Computed properties of Nb2Mn3Si (R-3m)

Nb2Mn3Si was built from Nb2Mn3Ge (R-3m) by replacing Ge by Si.

How was it computed?
Structure relaxed by r2SCAN in our DFT code. Relaxed separately: the hybrid HSE06 (our DFT code) and PBEsol (our DFT code).

Computing times, on virtual CPUs of a shared AMD EPYC server
Method | k-points | One run
r2SCAN (our DFT code) | 9×9×9 | 75 s on 1 CPU
PBEsol (our DFT code) | 9×9×9 | 54 s on 1 CPU
mBEEF (VASP) | 9×9×9 | not given
r2SCAN+rVV10 (our DFT code) | 9×9×9 | 65 s on 1 CPU
HSE06 (our DFT code) | 7×7×7 | 77 s on 8 CPUs
PBEsol+DMFT (w2dynamics) | 10×10×10 | not given
One run is the wall time to compute the 6-atom cell from scratch, at fixed geometry with those k-points, plus any analysis of its bands, orbitals and charges, which differs between methods. DMFT's k-points and times are for primitive cells, which can have fewer atoms, and one run covers its bands and all the iterations of its loop.

r2SCAN tends to overstate a metal's moments. The formation energy's elemental references include antiferromagnetic fcc Mn. HSE06 tends to make a metal's bands too wide and its moments too large, so a GGA is often nearer to measurement. The density of states is a broadened average over interpolated bands, and can be 20% or more from the value at the Fermi level itself. Bulk Nb2Mn3Si was computed with parallel spins. At its relaxed geometry under PBEsol, one antiparallel start ends within 15 meV per magnetic atom, so the true order is left open. That test may not hold for r2SCAN, which finds much larger moments.

What does the calculation predict?
Property | r2SCAN | HSE06 | PBEsol
Formation energy (eV/atom) | −0.305 | n/a | −0.444
Spin moment per atom (μB) | 0.70 | 1.33 | 0.45
Volume per atom (Å³) | 13.62 | n/a | 13.00
Bulk modulus (GPa) | n/a | n/a | 238
Density of states at E_F (states/eV per atom) | 0.80 | 0.43 | 1.04

It has no band gap in r2SCAN. It has none in HSE06 either. The hybrid HISS in our DFT code has no result, as its electronic state failed the program's own checks. Dynamical mean-field theory (PBEsol+DMFT in w2dynamics; U = 6 eV and J = 0.76 eV on Mn d; U = 3 eV and J = 0.48 eV on Nb d) describes the paramagnet at 600 K. Such results depend on U and J. The paramagnet is a metal whose quasiparticles are damped, so its mass enhancement is rough. It has a mass enhancement of 2.4 and unscreened d moments of up to 1.1 μB.

What is known of its stability?
At 0 K, r2SCAN finds no imaginary vibration at the zone centre.

Where are the atoms?
The crystal is trigonal (R-3m). Its primitive cell in JSON:
{"lattice_angstrom": [[2.4403, 1.4089, 3.9617], [-2.4403, 1.4089, 3.9617], [0.0, -2.8178, 3.9617]], "species": ["Mn", "Mn", "Mn", "Si", "Nb", "Nb"], "fractional": [[0.0, 0.0, 0.5], [0.5, 0.0, 0.0], [0.0, 0.5, 0.0], [0.0, 0.0, 0.0], [0.3753, 0.3753, 0.3753], [0.6247, 0.6247, 0.6247]]}